Relaxed structures: Y2HfRh2

Films of Y2HfRh2 with (100) faces were cut to different thicknesses. Each has the bulk's composition, and bare surfaces. Indices refer to the conventional cell of the ordered crystal (P4/mbm). The in-plane lattice was held at the bulk's, and all atoms relaxed.

Y2HfRh2 (P4/mbm), relaxed in PBEsol (VASP):
{"group": "P4/mbm", "cell": {"a": 6.952, "c": 4.322}, "sites": [["Hf", "2b", 0, 0, 0.5], ["Rh", "4h", 0.1401, 0.3599, 0.5], ["Y", "4g", 0.1705, 0.6705, 0]]}

The (100) surface of Y2HfRh2 (P4/mbm), 6.9 Å film, relaxed in r2SCAN (VASP):
10
Lattice="7.0292 0 0 0 4.3653 0 0 0 18.8409" pbc="T T F"
Y 4.512 0 6.468
Rh 2.478 2.183 6.873
Hf 0.117 2.183 7.846
Rh 4.64 2.183 8.404
Y 2.312 0 8.863
Y 5.826 0 9.978
Rh 1.126 2.183 10.437
Hf 3.631 2.183 10.995
Rh 5.992 2.183 11.968
Y 0.998 0 12.373

The (100) surface of Y2HfRh2 (P4/mbm), 6.9 Å film, relaxed in PBEsol (VASP):
10
Lattice="6.9525 0 0 0 4.3222 0 0 0 18.8409" pbc="T T F"
Y 4.472 0 6.503
Rh 2.468 2.161 6.888
Hf 0.108 2.161 7.849
Rh 4.572 2.161 8.448
Y 2.286 0 8.859
Y 5.762 0 9.982
Rh 1.095 2.161 10.393
Hf 3.584 2.161 10.992
Rh 5.944 2.161 11.953
Y 0.995 0 12.337

The (100) surface of Y2HfRh2 (P4/mbm), 10.4 Å film, relaxed in r2SCAN (VASP):
15
Lattice="7.0292 0 0 0 4.3653 0 0 0 22.3137" pbc="T T F"
Y 4.49 0 6.425
Rh 2.639 2.183 6.94
Hf 0.126 2.183 7.696
Rh 4.717 2.183 8.499
Y 2.346 0 8.878
Y 5.851 0 9.933
Rh 0.951 2.183 10.15
Hf 3.515 2.183 11.157
Rh 6.078 2.183 12.163
Y 1.178 0 12.38
Y 4.684 0 13.435
Rh 2.312 2.183 13.815
Hf 6.903 2.183 14.617
Rh 4.39 2.183 15.374
Y 2.54 0 15.889

The (100) surface of Y2HfRh2 (P4/mbm), 10.4 Å film, relaxed in PBEsol (VASP):
15
Lattice="6.9525 0 0 0 4.3222 0 0 0 22.3137" pbc="T T F"
Y 4.439 0 6.488
Rh 2.6 2.161 6.984
Hf 0.11 2.161 7.72
Rh 4.647 2.161 8.553
Y 2.313 0 8.904
Y 5.789 0 9.956
Rh 0.939 2.161 10.162
Hf 3.476 2.161 11.157
Rh 6.014 2.161 12.152
Y 1.163 0 12.358
Y 4.64 0 13.41
Rh 2.306 2.161 13.761
Hf 6.843 2.161 14.593
Rh 4.352 2.161 15.33
Y 2.513 0 15.826

The (100) surface of Y2HfRh2 (P4/mbm), 13.9 Å film, relaxed in r2SCAN (VASP):
20
Lattice="7.0292 0 0 0 4.3653 0 0 0 25.7866" pbc="T T F"
Y 4.478 0 6.396
Rh 2.629 2.183 6.914
Hf 0.118 2.183 7.663
Rh 4.708 2.183 8.457
Y 2.32 0 8.849
Y 5.825 0 9.912
Rh 0.906 2.183 10.131
Hf 3.472 2.183 11.15
Rh 6.002 2.183 12.134
Y 1.172 0 12.341
Y 4.686 0 13.445
Rh 2.488 2.183 13.653
Hf 6.987 2.183 14.637
Rh 4.421 2.183 15.656
Y 2.31 0 15.875
Y 5.835 0 16.938
Rh 1.194 2.183 17.329
Hf 3.633 2.183 18.123
Rh 6.144 2.183 18.873
Y 0.964 0 19.39

The (100) surface of Y2HfRh2 (P4/mbm), 13.9 Å film, relaxed in PBEsol (VASP):
20
Lattice="6.9525 0 0 0 4.3222 0 0 0 25.7866" pbc="T T F"
Y 4.442 0 6.499
Rh 2.6 2.161 6.986
Hf 0.108 2.161 7.72
Rh 4.642 2.161 8.554
Y 2.288 0 8.899
Y 5.77 0 9.967
Rh 0.893 2.161 10.17
Hf 3.447 2.161 11.149
Rh 5.935 2.161 12.147
Y 1.16 0 12.348
Y 4.637 0 13.438
Rh 2.459 2.161 13.64
Hf 6.923 2.161 14.638
Rh 4.37 2.161 15.617
Y 2.294 0 15.82
Y 5.764 0 16.887
Rh 1.166 2.161 17.233
Hf 3.584 2.161 18.067
Rh 6.076 2.161 18.8
Y 0.966 0 19.287
